Relaxed structures: La3PbC

In La3PbC, every Pb atom was replaced by In or Tl. Each began in the structure of La3PbC, and the atoms and the lattice relaxed within its symmetry.

La3PbC (Pm-3m), relaxed in PBEsol (VASP):
{"group": "Pm-3m", "cell": {"a": 5.167}, "sites": [["C", "1b", 0.5, 0.5, 0.5], ["La", "3c", 0, 0.5, 0.5], ["Pb", "1a", 0, 0, 0]]}

La3PbC (Pm-3m), relaxed in SCAN (VASP):
{"group": "Pm-3m", "cell": {"a": 5.219}, "sites": [["C", "1b", 0.5, 0.5, 0.5], ["La", "3c", 0, 0.5, 0.5], ["Pb", "1a", 0, 0, 0]]}

La3PbC (Pm-3m), relaxed in PBE (CP2K):
{"group": "Pm-3m", "cell": {"a": 5.273}, "sites": [["C", "1b", 0.5, 0.5, 0.5], ["La", "3c", 0, 0.5, 0.5], ["Pb", "1a", 0, 0, 0]]}

La3InC (Pm-3m), relaxed in PBEsol (VASP):
{"group": "Pm-3m", "cell": {"a": 5.166}, "sites": [["C", "1b", 0.5, 0.5, 0.5], ["In", "1a", 0, 0, 0], ["La", "3c", 0, 0.5, 0.5]]}

La3TlC (Pm-3m), relaxed in PBEsol (VASP):
{"group": "Pm-3m", "cell": {"a": 5.162}, "sites": [["C", "1b", 0.5, 0.5, 0.5], ["La", "3c", 0, 0.5, 0.5], ["Tl", "1a", 0, 0, 0]]}

La3TlC (Pm-3m), relaxed in SCAN (VASP):
{"group": "Pm-3m", "cell": {"a": 5.221}, "sites": [["C", "1b", 0.5, 0.5, 0.5], ["La", "3c", 0, 0.5, 0.5], ["Tl", "1a", 0, 0, 0]]}

La3TlC (Pm-3m), relaxed in PBE (CP2K):
{"group": "Pm-3m", "cell": {"a": 5.272}, "sites": [["C", "1b", 0.5, 0.5, 0.5], ["La", "3c", 0, 0.5, 0.5], ["Tl", "1a", 0, 0, 0]]}
